Hexagonal Ta6AlGeC4 from first principles

This crystal was modelled from Ta6AlSiC4 (P-6m2; itself made from Ti3AlC2 by substitution) by replacing Si by Ge.

How was it computed?
Structure relaxed by r2SCAN in our DFT code. Relaxed separately: the machine-learned potential PET-OMAD-S.

Computing times, on virtual CPUs of a shared Intel Xeon (Granite Rapids) server
Method | k-points | One run
r2SCAN (our DFT code) | 12×12×2 | 2.5 min on 1 CPU
r2SCAN (VASP) | 12×12×2 | not given
LAK (VASP) | 12×12×2 | not given
PET-OMAD-S | n/a | 1 s on 1 CPU
One run is the wall time to compute the 12-atom cell from scratch, at fixed geometry with those k-points, plus any analysis of its bands, orbitals and charges, which differs between methods.

The density of states is a broadened average over interpolated bands, and can be 20% or more from the value at the Fermi level itself. The formation energy's elemental references include diamond-cubic C.

Where are the atoms?
{"space_group": "P-6m2 (No. 187)", "abc_angstrom": [3.112, 3.112, 18.811], "angles": [90, 90, 120], "sites": [["C", "2h", 0.3333, 0.6667, 0.1772], ["C", "2i", 0.6667, 0.3333, 0.316], ["Al", "1b", 0, 0, 0.5], ["Ge", "1a", 0, 0, 0], ["Ta", "2i", 0.6667, 0.3333, 0.111], ["Ta", "2h", 0.3333, 0.6667, 0.3823], ["Ta", "2g", 0, 0, 0.2469]]}

What does the calculation predict?
Property | r2SCAN | PET-OMAD-S
Formation energy (eV/atom) | −0.632 | −0.609
Volume per atom (Å³) | 13.15 | 12.99
Bulk modulus (GPa) | n/a | 215
Density of states within 0.4 eV of E_F (states/eV per atom) | 0.30 | n/a

It has no band gap in r2SCAN, and the states at the Fermi level are mainly Ta d.

What is known of its stability?
At 0 K, PET-OMAD-S finds no imaginary vibration in a supercell of 48 atoms.